Relaxed structures: TiAu

Films of TiAu with (100) faces were cut to different thicknesses. Each has the bulk's composition, and bare surfaces. The in-plane lattice was held at the bulk's, and all atoms relaxed.

The (100) surface of TiAu (Pmma), 4.6 Å film, spin-polarized, relaxed in r2SCAN:
4
Lattice="2.9615 0 0 0 4.9413 0 0 0 15.3011" pbc="T T F"
Au 1.481 3.442 6.408
Ti 0 0.969 6.663
Ti 0 3.973 8.638
Au 1.481 1.5 8.893

The (100) surface of TiAu (Pmma), 4.6 Å film, spin-polarized, relaxed in PBEsol:
4
Lattice="2.8659 0 0 0 4.9244 0 0 0 15.3011" pbc="T T F"
Au 1.433 3.433 6.38
Ti 0 0.965 6.676
Ti 0 3.959 8.625
Au 1.433 1.491 8.922

The (100) surface of TiAu (Pmma), 9.2 Å film, spin-polarized, relaxed in r2SCAN:
8
Lattice="2.9615 0 0 0 4.9413 0 0 0 19.9032" pbc="T T F"
Au 1.481 3.431 6.459
Ti 0 0.932 6.598
Ti 0 4.023 8.726
Au 1.481 1.568 8.846
Au 1.481 3.374 11.057
Ti 0 0.918 11.178
Ti 0 4.01 13.305
Au 1.481 1.511 13.445

The (100) surface of TiAu (Pmma), 9.2 Å film, spin-polarized, relaxed in PBEsol:
8
Lattice="2.8659 0 0 0 4.9244 0 0 0 19.9032" pbc="T T F"
Au 1.433 3.346 6.44
Ti 0 0.876 6.593
Ti 0 3.984 8.681
Au 1.433 1.527 8.883
Au 1.433 3.398 11.02
Ti 0 0.941 11.222
Ti 0 4.048 13.31
Au 1.433 1.578 13.463

The (100) surface of TiAu (Pmma), 13.8 Å film, spin-polarized, relaxed in r2SCAN:
12
Lattice="2.9615 0 0 0 4.9413 0 0 0 24.5053" pbc="T T F"
Au 1.481 3.42 6.486
Ti 0 0.911 6.589
Au 1.481 1.569 8.816
Ti 0 4.02 8.768
Ti 0 0.881 11.134
Au 1.481 3.326 11.077
Au 1.481 1.615 13.428
Ti 0 4.061 13.371
Ti 0 0.921 15.737
Au 1.481 3.372 15.689
Ti 0 4.03 17.916
Au 1.481 1.522 18.019

The (100) surface of TiAu (Pmma), 13.8 Å film, spin-polarized, relaxed in PBEsol:
12
Lattice="2.8659 0 0 0 4.9244 0 0 0 24.5053" pbc="T T F"
Au 1.433 3.355 6.467
Ti 0 0.867 6.575
Ti 0 3.991 8.727
Au 1.433 1.545 8.838
Ti 0 0.909 11.14
Au 1.433 3.344 11.065
Au 1.433 1.58 13.44
Ti 0 4.015 13.365
Au 1.433 3.379 15.667
Ti 0 0.934 15.778
Ti 0 4.057 17.93
Au 1.433 1.57 18.038

The (100) surface of TiAu (Pmma), 18.4 Å film, spin-polarized, relaxed in r2SCAN:
16
Lattice="2.9615 0 0 0 4.9413 0 0 0 29.1074" pbc="T T F"
Au 1.481 3.408 6.483
Ti 0 0.9 6.584
Au 1.481 1.556 8.815
Ti 0 4.011 8.765
Ti 0 0.864 11.131
Au 1.481 3.318 11.078
Au 1.481 1.599 13.412
Ti 0 4.043 13.388
Ti 0 0.898 15.719
Au 1.481 3.342 15.695
Au 1.481 1.624 18.029
Ti 0 4.077 17.976
Ti 0 0.93 20.342
Au 1.481 3.385 20.292
Ti 0 4.041 22.523
Au 1.481 1.534 22.624

The (100) surface of TiAu (Pmma), 18.4 Å film, spin-polarized, relaxed in PBEsol:
16
Lattice="2.8659 0 0 0 4.9244 0 0 0 29.1074" pbc="T T F"
Au 1.433 3.347 6.472
Ti 0 0.858 6.574
Ti 0 3.982 8.734
Au 1.433 1.539 8.836
Ti 0 0.899 11.131
Au 1.433 3.34 11.074
Au 1.433 1.584 13.413
Ti 0 4.014 13.391
Ti 0 0.91 15.716
Au 1.433 3.34 15.695
Au 1.433 1.585 18.034
Ti 0 4.025 17.976
Au 1.433 3.385 20.271
Ti 0 0.943 20.374
Ti 0 4.067 22.533
Au 1.433 1.577 22.636
